Relaxed structures: Mn6B2Si

In Mn6B2Si, one Mn atom in 24 (3-fold site) was replaced by Ni or Re. All runs used one cell of 36 atoms, in which the atoms and the lattice relaxed.

Mn6B2Si (Immm), relaxed in PBEsol:
{"group": "Immm", "cell": {"a": 6.641, "b": 6.741, "c": 7.477}, "sites": [["B", "4g", 0, 0.3492, 0], ["B", "4j", 0, 0.5, 0.38], ["Mn", "8l", 0, 0.1966, 0.2452], ["Mn", "8m", 0.2035, 0.5, 0.1784], ["Mn", "8n", 0.2076, 0.3078, 0.5], ["Si", "2a", 0, 0, 0], ["Si", "2c", 0, 0, 0.5]]}

Ni substituting for Mn (3-fold site) in Mn6B2Si (Immm), 1 in 24, spin-polarized, relaxed in PBEsol (doubtful):
36
Lattice="-6.637 0 -0.0042 0 -6.736 0 0.0047 0 7.5321" pbc="T T T"
Mn -4.691 -5.426 -0.001
Mn -1.93 -5.442 0.004
Si -3.308 -3.368 0.006
Mn -4.691 -1.31 -0.001
Mn -1.93 -1.294 0.004
B -3.308 0 0.893
Mn -5.303 -3.368 1.345
Mn -1.349 -3.368 1.363
Mn -0.024 -5.391 1.839
Mn -0.024 -1.345 1.839
Mn -3.339 -4.693 1.922
Mn -3.339 -2.043 1.922
Ni -4.642 0 2.397
Mn -1.973 0 2.411
B -0.002 -3.368 2.867
Si -6.613 0 3.74
B -3.317 -5.721 3.759
Mn -5.251 -4.664 3.759
Mn -1.374 -4.674 3.769
Si -3.305 -3.368 3.774
Mn -5.251 -2.072 3.759
Mn -1.374 -2.062 3.769
B -3.317 -1.015 3.759
B -6.631 -3.368 4.658
Mn -4.655 0 5.139
Mn -1.972 0 5.097
Mn -3.313 -4.704 5.616
Mn -3.313 -2.032 5.616
Mn -0.004 -5.406 5.683
Mn -0.004 -1.329 5.683
Mn -5.29 -3.368 6.185
Mn -1.344 -3.368 6.178
B -3.301 0 6.642
B -0.006 -4.347 7.53
B -0.006 -2.388 7.53
Si -6.624 0 7.524
